Relaxed structures: Cd4HgZnTe6

One point defect at a time was put into Cd4HgZnTe6: Zn-on-Cd antisite (site 2 of 4); Te vacancy (site 1 of 6); Zn-on-Te antisite (site 5 of 6). The perfect cell has 36 atoms. Its lattice was held, and the atoms relaxed.

Cd4HgZnTe6 (Cm), relaxed in HSE06:
{"group": "Cm", "cell": {"a": 17.025, "b": 4.584, "c": 10.933, "beta": 105.59}, "sites": [["Cd", "2a", 0.1107, 0.5, 0.7249], ["Cd", "2a", 0.2212, 0, 0.4403], ["Cd", "2a", 0.2754, 0, 0.0587], ["Cd", "2a", 0.4464, 0.5, 0.3849], ["Hg", "2a", 0.3908, 0.5, 0.7808], ["Te", "2a", 0.0978, 0, 0.5703], ["Te", "2a", 0.1433, 0, 0.174], ["Te", "2a", 0.2642, 0.5, 0.9044], ["Te", "2a", 0.3213, 0.5, 0.5125], ["Te", "2a", 0.4348, 0, 0.2288], ["Te", "2a", 0.4896, 0, 0.8593], ["Zn", "2a", 0.0546, 0.5, 0.1111]]}

Cd4HgZnTe6 (Cm), relaxed in r2SCAN+D3(BJ)-ATM:
{"group": "Cm", "cell": {"a": 16.947, "b": 4.551, "c": 10.876, "beta": 105.75}, "sites": [["Cd", "2a", 0.1104, 0.5, 0.7254], ["Cd", "2a", 0.2208, 0, 0.4398], ["Cd", "2a", 0.2751, 0, 0.0598], ["Cd", "2a", 0.4465, 0.5, 0.3844], ["Hg", "2a", 0.3906, 0.5, 0.7806], ["Te", "2a", 0.098, 0, 0.5704], ["Te", "2a", 0.1425, 0, 0.1735], ["Te", "2a", 0.2642, 0.5, 0.9048], ["Te", "2a", 0.3214, 0.5, 0.5115], ["Te", "2a", 0.4354, 0, 0.2279], ["Te", "2a", 0.4903, 0, 0.8606], ["Zn", "2a", 0.0547, 0.5, 0.1114]]}

A neutral Zn-on-Cd antisite (site 2 of 4) in Cd4HgZnTe6 (Cm), 36-atom cell, relaxed in HSE06:
36
Lattice="-2.9432 0 10.5295 8.5124 -6.8766 0.0043 8.5124 6.8766 0.0043" pbc="T T T"
Cd 4.521 -0.002 0.617
Cd 13.033 2.294 0.621
Cd 13.007 -2.292 0.654
Zn 9.127 -4.577 1.197
Zn 9.127 -0.007 1.197
Zn 9.121 4.584 1.171
Te 1.935 -0.002 1.835
Te 10.447 2.294 1.839
Te 10.458 -2.292 1.97
Te 6.726 -4.593 2.423
Te 6.726 0.009 2.423
Te 6.735 4.584 2.407
Cd 6.499 -2.292 4.066
Cd 14.936 -0.017 4.068
Cd 6.423 2.309 4.064
Zn 10.973 -2.292 4.648
Cd 2.471 0.022 4.643
Cd 10.984 2.271 4.648
Te 3.973 -2.292 5.395
Te 12.393 -0.108 5.37
Te 3.881 2.4 5.366
Te 8.616 -2.292 5.95
Te -0.029 0.002 5.997
Te 8.483 2.29 6.001
Cd 8.281 -4.565 7.616
Cd 8.281 -0.02 7.616
Cd 8.269 4.584 7.633
Hg 4.37 -2.292 8.225
Hg 12.858 -0.011 8.205
Hg 4.345 2.303 8.201
Te 5.82 -4.588 9.05
Te 5.82 0.004 9.05
Te 5.812 4.584 9.047
Te 1.845 -2.292 9.519
Te 10.345 -0.009 9.535
Te 1.833 2.301 9.53

A neutral Zn-on-Cd antisite (site 2 of 4) in Cd4HgZnTe6 (Cm), 36-atom cell, relaxed in PBEsol:
36
Lattice="-2.9215 0 10.4124 8.4235 -6.7984 -0.0031 8.4235 6.7984 -0.0031" pbc="T T T"
Cd 12.861 -2.266 0.643
Cd 4.465 -0.002 0.613
Cd 12.889 2.268 0.61
Zn 9.034 -4.523 1.179
Zn 9.034 -0.009 1.179
Zn 9.027 4.532 1.154
Te 1.903 -0.002 1.81
Te 10.327 2.268 1.806
Te 10.339 -2.266 1.941
Te 6.66 -4.541 2.385
Te 6.66 0.009 2.385
Te 6.668 4.532 2.368
Cd 6.429 -2.266 4.012
Cd 14.772 -0.017 4.006
Cd 6.349 2.283 4.009
Zn 10.852 -2.266 4.58
Cd 2.439 0.021 4.587
Cd 10.862 2.245 4.584
Te 3.928 -2.266 5.323
Te 12.255 -0.112 5.288
Te 3.832 2.378 5.291
Te 8.529 -2.266 5.871
Te -0.035 0.002 5.929
Te 8.388 2.264 5.925
Cd 8.188 -4.51 7.522
Cd 8.188 -0.022 7.522
Cd 8.177 4.532 7.541
Hg 4.321 -2.266 8.128
Hg 12.719 -0.01 8.096
Hg 4.296 2.276 8.099
Te 5.752 4.532 8.948
Te 5.762 -4.537 8.952
Te 5.762 0.005 8.952
Te 1.817 -2.266 9.413
Te 10.229 -0.009 9.422
Te 1.805 2.275 9.425

A neutral Zn-on-Cd antisite (site 2 of 4) in Cd4HgZnTe6 (Cm), 36-atom cell, relaxed in r2SCAN:
36
Lattice="-2.9545 0 10.5203 8.5134 -6.8631 -0.0046 8.5134 6.8631 -0.0046" pbc="T T T"
Cd 13.001 -2.288 0.648
Cd 4.514 -0.002 0.619
Cd 13.028 2.289 0.614
Zn 9.127 -4.568 1.19
Zn 9.127 -0.007 1.19
Zn 9.12 4.575 1.162
Te 1.923 -0.003 1.827
Te 10.437 2.291 1.822
Te 10.45 -2.288 1.96
Te 6.735 -4.584 2.406
Te 6.735 0.009 2.406
Te 6.744 4.575 2.389
Cd 14.931 -0.018 4.044
Cd 6.418 2.306 4.048
Cd 6.5 -2.288 4.053
Zn 10.965 -2.288 4.624
Cd 2.461 0.021 4.635
Cd 10.975 2.266 4.63
Te 12.384 -0.116 5.336
Te 3.871 2.404 5.34
Te 3.973 -2.288 5.378
Te 8.623 -2.288 5.928
Te -0.037 0.002 5.991
Te 8.476 2.285 5.986
Cd 8.273 -4.552 7.6
Cd 8.273 -0.023 7.6
Cd 8.259 4.575 7.619
Hg 4.364 -2.288 8.215
Hg 12.851 -0.01 8.176
Hg 4.338 2.297 8.181
Te 5.823 -4.579 9.047
Te 5.823 0.004 9.047
Te 5.81 4.575 9.043
Te 1.833 -2.288 9.509
Te 10.336 -0.009 9.517
Te 1.823 2.296 9.521

A neutral Zn-on-Cd antisite (site 2 of 4) in Cd4HgZnTe6 (Cm), 36-atom cell, relaxed in r2SCAN+D3(BJ)-ATM:
36
Lattice="-2.9433 0 10.4697 8.4733 -6.8271 -0.0068 8.4733 6.8271 -0.0068" pbc="T T T"
Cd 12.938 -2.276 0.644
Cd 4.491 -0.002 0.617
Cd 12.964 2.277 0.611
Zn 9.086 -4.544 1.183
Zn 9.086 -0.008 1.183
Zn 9.079 4.551 1.155
Te 1.913 -0.003 1.818
Te 10.386 2.279 1.811
Te 10.399 -2.276 1.947
Te 6.704 -4.56 2.391
Te 6.704 0.008 2.391
Te 6.713 4.551 2.375
Cd 6.469 -2.276 4.032
Cd 14.858 -0.017 4.02
Cd 6.385 2.293 4.027
Zn 10.913 -2.276 4.597
Cd 2.449 0.02 4.612
Cd 10.922 2.256 4.605
Te 12.325 -0.116 5.305
Te 3.852 2.392 5.312
Te 3.955 -2.276 5.351
Te 8.584 -2.276 5.896
Te -0.038 0.003 5.961
Te 8.435 2.273 5.954
Cd 8.23 -4.527 7.561
Cd 8.23 -0.024 7.561
Cd 8.215 4.551 7.581
Hg 12.788 -0.008 8.13
Hg 4.314 2.284 8.137
Hg 4.34 -2.276 8.174
Te 5.794 -4.556 9.003
Te 5.794 0.004 9.003
Te 5.779 4.551 8.998
Te 1.822 -2.276 9.462
Te 10.286 -0.009 9.467
Te 1.813 2.284 9.474

A neutral Te vacancy (site 1 of 6) in Cd4HgZnTe6 (Cm), 36-atom cell, relaxed in HSE06:
35
Lattice="-2.9432 0 10.5295 8.5124 -6.8766 0.0043 8.5124 6.8766 0.0043" pbc="T T T"
Cd 4.634 0.053 0.548
Cd 13.146 2.239 0.553
Zn 9.796 4.584 0.818
Zn 9.092 -4.563 1.184
Zn 9.092 -0.021 1.184
Cd 13.453 -2.292 1.445
Te 2.014 0.029 1.818
Te 10.527 2.263 1.822
Te 10.462 -2.292 1.864
Te 6.731 -4.723 2.467
Te 6.731 0.139 2.467
Cd 14.751 -0.458 3.806
Cd 6.238 2.75 3.802
Cd 6.437 -2.292 4.011
Cd 10.827 -2.292 4.689
Cd 2.419 -0.002 4.667
Cd 10.932 2.294 4.672
Te 3.934 -2.292 5.387
Te 12.398 -0.035 5.428
Te 3.885 2.327 5.424
Te -0.163 -0.021 5.846
Te 8.35 2.313 5.85
Te 8.385 -2.292 6.067
Cd 8.3 4.584 7.521
Cd 8.284 -4.637 7.66
Cd 8.284 0.053 7.66
Hg 4.401 -2.292 8.203
Hg 12.747 0.03 8.296
Hg 4.234 2.262 8.292
Te 5.819 4.584 8.966
Te 5.799 -4.608 9.059
Te 5.799 0.024 9.059
Te 1.838 -2.292 9.482
Te 10.323 -0.2 9.689
Te 1.811 2.493 9.684

A neutral Te vacancy (site 1 of 6) in Cd4HgZnTe6 (Cm), 36-atom cell, relaxed in PBEsol:
35
Lattice="-2.9215 0 10.4124 8.4235 -6.7984 -0.0031 8.4235 6.7984 -0.0031" pbc="T T T"
Cd 4.605 0.055 0.561
Cd 13.029 2.211 0.558
Zn 9.72 4.532 0.808
Zn 8.988 -4.527 1.182
Zn 8.988 -0.006 1.182
Cd 13.256 -2.266 1.364
Te 10.335 -2.266 1.843
Te 2.005 0.039 1.801
Te 10.428 2.227 1.797
Te 6.671 -4.716 2.47
Te 6.671 0.184 2.47
Cd 14.583 -0.603 3.691
Cd 6.16 2.869 3.694
Cd 6.364 -2.266 3.944
Cd 10.704 -2.266 4.648
Cd 2.379 0.003 4.623
Cd 10.803 2.263 4.619
Te 3.888 -2.266 5.316
Te 12.283 -0.038 5.339
Te 3.86 2.304 5.342
Te -0.192 -0.023 5.758
Te 8.231 2.289 5.755
Te 8.279 -2.266 5.999
Cd 8.232 4.532 7.424
Cd 8.174 -4.598 7.564
Cd 8.174 0.066 7.564
Hg 4.357 -2.266 8.106
Hg 12.615 0.012 8.177
Hg 4.191 2.254 8.18
Te 5.774 4.532 8.86
Te 5.733 -4.565 8.972
Te 5.733 0.032 8.972
Te 1.819 -2.266 9.389
Te 10.202 -0.209 9.575
Te 1.779 2.475 9.578

A neutral Te vacancy (site 1 of 6) in Cd4HgZnTe6 (Cm), 36-atom cell, relaxed in r2SCAN:
35
Lattice="-2.9545 0 10.5203 8.5134 -6.8631 -0.0046 8.5134 6.8631 -0.0046" pbc="T T T"
Cd 4.642 0.047 0.561
Cd 13.155 2.24 0.556
Zn 9.808 4.575 0.814
Zn 9.085 -4.563 1.184
Zn 9.085 -0.013 1.184
Cd 13.424 -2.288 1.399
Te 2.01 0.028 1.816
Te 10.523 2.26 1.811
Te 10.447 -2.288 1.854
Te 6.743 -4.741 2.472
Te 6.744 0.166 2.472
Cd 14.746 -0.561 3.739
Cd 6.232 2.848 3.743
Cd 6.44 -2.288 3.987
Cd 10.821 -2.288 4.686
Cd 2.406 0 4.668
Cd 10.92 2.287 4.663
Te 3.936 -2.288 5.366
Te 12.412 -0.035 5.393
Te 3.898 2.323 5.398
Te -0.183 -0.027 5.828
Te 8.33 2.315 5.823
Te 8.376 -2.288 6.058
Cd 8.297 4.575 7.512
Cd 8.268 -4.64 7.64
Cd 8.268 0.065 7.64
Hg 4.408 -2.288 8.186
Hg 12.736 0.028 8.267
Hg 4.222 2.259 8.272
Te 5.819 4.575 8.967
Te 5.8 -4.605 9.062
Te 5.8 0.03 9.062
Te 1.837 -2.288 9.475
Te 10.308 -0.2 9.673
Te 1.795 2.487 9.677

A neutral Te vacancy (site 1 of 6) in Cd4HgZnTe6 (Cm), 36-atom cell, relaxed in r2SCAN+D3(BJ)-ATM:
35
Lattice="-2.9433 0 10.4697 8.4733 -6.8271 -0.0068 8.4733 6.8271 -0.0068" pbc="T T T"
Cd 4.618 0.044 0.571
Cd 13.091 2.232 0.564
Zn 9.741 4.551 0.825
Zn 9.04 -4.538 1.184
Zn 9.04 -0.013 1.184
Cd 13.357 -2.276 1.35
Te 10.402 -2.276 1.841
Te 1.995 0.03 1.815
Te 10.468 2.246 1.808
Te 6.712 -4.732 2.472
Te 6.712 0.181 2.472
Cd 14.694 -0.609 3.691
Cd 6.221 2.885 3.698
Cd 6.408 -2.276 3.961
Cd 10.866 2.271 4.648
Cd 10.774 -2.276 4.665
Cd 2.393 0.004 4.654
Te 3.918 -2.276 5.34
Te 12.372 -0.035 5.35
Te 3.899 2.311 5.357
Te -0.191 -0.03 5.797
Te 8.282 2.306 5.79
Te 8.336 -2.276 6.026
Cd 8.252 4.551 7.485
Cd 8.218 -4.619 7.599
Cd 8.218 0.068 7.599
Hg 4.389 -2.276 8.145
Hg 12.671 0.027 8.206
Hg 4.198 2.249 8.212
Te 5.78 4.551 8.93
Te 5.767 -4.584 9.022
Te 5.767 0.033 9.022
Te 1.829 -2.276 9.434
Te 10.256 -0.196 9.621
Te 1.783 2.471 9.628

A neutral Zn-on-Te antisite (site 5 of 6) in Cd4HgZnTe6 (Cm), 36-atom cell, relaxed in HSE06:
36
Lattice="-2.9432 0 10.5295 8.5124 -6.8766 0.0043 8.5124 6.8766 0.0043" pbc="T T T"
Cd 4.549 0 0.595
Cd 13.009 -2.084 0.894
Cd 13.009 2.084 0.894
Zn 9.145 -4.634 1.017
Zn 9.145 4.634 1.017
Zn 9.105 0 1.2
Te 10.362 -2.323 1.793
Te 1.969 0 1.833
Te 10.362 2.323 1.793
Te 6.737 0 2.448
Te 6.851 -4.589 2.451
Te 6.851 4.589 2.451
Cd 6.49 -2.306 4.092
Cd 15.266 0 4.113
Cd 6.49 2.306 4.092
Cd 11.014 -2.363 4.558
Cd 2.538 0 4.646
Cd 11.014 2.363 4.558
Te 12.526 0 4.851
Te 4.004 -2.296 5.455
Te 4.004 2.296 5.455
Te 8.57 -2.361 6.044
Te 8.57 2.361 6.044
Te 0.129 0 6.154
Cd 7.931 0 7.317
Hg 11.892 0 7.574
Cd 8.241 -4.587 7.817
Cd 8.241 4.587 7.817
Hg 4.404 -2.436 8.349
Hg 4.404 2.436 8.349
Te 5.698 -4.813 8.977
Te 5.698 4.813 8.977
Te 5.758 0 9.061
Te 1.861 -2.46 9.661
Te 1.861 2.46 9.661
Zn 10.747 0 9.788

A neutral Zn-on-Te antisite (site 5 of 6) in Cd4HgZnTe6 (Cm), 36-atom cell, relaxed in PBEsol:
36
Lattice="-2.9215 0 10.4124 8.4235 -6.7984 -0.0031 8.4235 6.7984 -0.0031" pbc="T T T"
Cd 4.469 0 0.559
Cd 12.866 -2.345 0.853
Cd 12.866 2.345 0.853
Zn 8.993 -4.6 0.984
Zn 8.993 4.6 0.984
Zn 9.054 0 1.09
Te 10.232 -2.34 1.751
Te 1.911 0 1.78
Te 10.232 2.34 1.751
Te 6.702 0 2.321
Te 6.748 -4.511 2.426
Te 6.748 4.511 2.426
Cd 6.438 -2.204 4.037
Cd 14.918 0 4.026
Cd 6.438 2.204 4.037
Cd 10.865 -2.366 4.51
Cd 10.865 2.366 4.51
Cd 2.472 0 4.565
Te 12.295 0 4.976
Te 3.97 -2.238 5.362
Te 3.97 2.238 5.362
Te 8.46 -2.35 5.982
Te 0.043 0 5.991
Te 8.46 2.35 5.982
Cd 8.663 0 7.467
Cd 8.064 -4.588 7.678
Cd 8.064 4.588 7.678
Hg 11.593 0 7.751
Hg 4.507 -2.296 8.202
Hg 4.507 2.296 8.202
Te 5.511 -4.815 8.848
Te 5.511 4.815 8.848
Te 6.043 0 8.868
Te 1.865 -2.338 9.415
Te 1.865 2.338 9.415
Zn 10.284 0 10.008

A neutral Zn-on-Te antisite (site 5 of 6) in Cd4HgZnTe6 (Cm), 36-atom cell, relaxed in r2SCAN:
36
Lattice="-2.9545 0 10.5203 8.5134 -6.8631 -0.0046 8.5134 6.8631 -0.0046" pbc="T T T"
Cd 4.536 0 0.574
Cd 13.03 -2.257 0.873
Cd 13.03 2.257 0.873
Zn 9.121 -4.636 0.996
Zn 9.121 4.636 0.996
Zn 9.151 0 1.147
Te 10.365 -2.347 1.763
Te 1.954 0 1.81
Te 10.365 2.347 1.763
Te 6.777 0 2.373
Te 6.851 -4.572 2.452
Te 6.851 4.572 2.452
Cd 6.493 -2.255 4.068
Cd 15.17 0 4.101
Cd 6.493 2.255 4.068
Cd 11.002 -2.386 4.54
Cd 11.002 2.386 4.54
Cd 2.517 0 4.624
Te 12.468 0 4.952
Te 4.017 -2.27 5.43
Te 4.017 2.27 5.43
Te 8.556 -2.393 6.018
Te 8.556 2.393 6.018
Te 0.092 0 6.111
Cd 8.404 0 7.432
Hg 11.497 0 7.632
Cd 8.172 -4.613 7.797
Cd 8.172 4.613 7.797
Hg 4.524 -2.376 8.322
Hg 4.524 2.376 8.322
Te 5.614 -4.858 8.962
Te 5.987 0 9.005
Te 5.614 4.858 8.962
Te 1.881 -2.4 9.566
Te 1.881 2.4 9.566
Zn 10.481 0 9.974

A neutral Zn-on-Te antisite (site 5 of 6) in Cd4HgZnTe6 (Cm), 36-atom cell, relaxed in r2SCAN+D3(BJ)-ATM:
36
Lattice="-2.9433 0 10.4697 8.4733 -6.8271 -0.0068 8.4733 6.8271 -0.0068" pbc="T T T"
Cd 4.509 0 0.563
Cd 12.963 -2.223 0.87
Cd 12.963 2.223 0.87
Zn 9.066 -4.619 0.982
Zn 9.066 4.619 0.982
Zn 9.104 0 1.134
Te 10.306 -2.34 1.745
Te 10.306 2.34 1.745
Te 1.939 0 1.796
Te 6.816 -4.548 2.443
Te 6.74 0 2.352
Te 6.816 4.548 2.443
Cd 6.461 -2.236 4.049
Cd 6.461 2.236 4.049
Cd 15.104 0 4.089
Cd 10.937 -2.384 4.513
Cd 10.937 2.384 4.513
Cd 2.504 0 4.595
Te 12.402 0 4.902
Te 3.997 -2.256 5.405
Te 3.997 2.256 5.405
Te 8.511 -2.377 5.994
Te 8.511 2.377 5.994
Te 0.097 0 6.091
Cd 8.443 0 7.434
Hg 11.502 0 7.59
Cd 8.122 -4.587 7.762
Cd 8.122 4.587 7.762
Hg 4.498 -2.35 8.284
Hg 4.498 2.35 8.284
Te 5.562 -4.844 8.905
Te 5.562 4.844 8.905
Te 5.982 0 8.953
Te 1.867 -2.398 9.522
Te 1.867 2.398 9.522
Zn 10.443 0 9.902
